Relaxed structures: Cs2RbTaO8

Biaxial strain was applied to Cs2RbTaO8 in the (001) plane. Positive strain is tensile. Indices refer to the conventional cell of the ordered crystal (I-42m). The atoms and the rest of the lattice relaxed, so that the only stress is the imposed one.

Cs2RbTaO8 (I-42m), +1% biaxial strain in the (001) plane, relaxed in LDA:
{"group": "I-42m", "cell": {"a": 7.277, "c": 7.644}, "sites": [["Cs", "4d", 0, 0.5, 0.25], ["O", "8i", 0.1305, 0.1305, 0.8081], ["O", "8i", 0.1984, 0.1984, 0.9771], ["Rb", "2b", 0, 0, 0.5], ["Ta", "2a", 0, 0, 0]]}

Cs2RbTaO8 (I-42m), +2% biaxial strain in the (001) plane, relaxed in LDA:
{"group": "I-42m", "cell": {"a": 7.349, "c": 7.6}, "sites": [["Cs", "4d", 0, 0.5, 0.25], ["O", "8i", 0.1298, 0.1298, 0.8073], ["O", "8i", 0.1966, 0.1966, 0.9776], ["Rb", "2b", 0, 0, 0.5], ["Ta", "2a", 0, 0, 0]]}

Cs2RbTaO8 (I-42m), +3% biaxial strain in the (001) plane, relaxed in LDA:
{"group": "I-42m", "cell": {"a": 7.421, "c": 7.561}, "sites": [["Cs", "4d", 0, 0.5, 0.25], ["O", "8i", 0.1292, 0.1292, 0.8066], ["O", "8i", 0.1947, 0.1947, 0.9782], ["Rb", "2b", 0, 0, 0.5], ["Ta", "2a", 0, 0, 0]]}

Cs2RbTaO8 (I-42m), +3% biaxial strain in the (001) plane, other dimensions held, relaxed in LDA:
{"group": "I-42m", "cell": {"a": 7.421, "c": 7.696}, "sites": [["Cs", "4d", 0, 0.5, 0.25], ["O", "8i", 0.1285, 0.1285, 0.809], ["O", "8i", 0.1947, 0.1947, 0.9773], ["Rb", "2b", 0, 0, 0.5], ["Ta", "2a", 0, 0, 0]]}
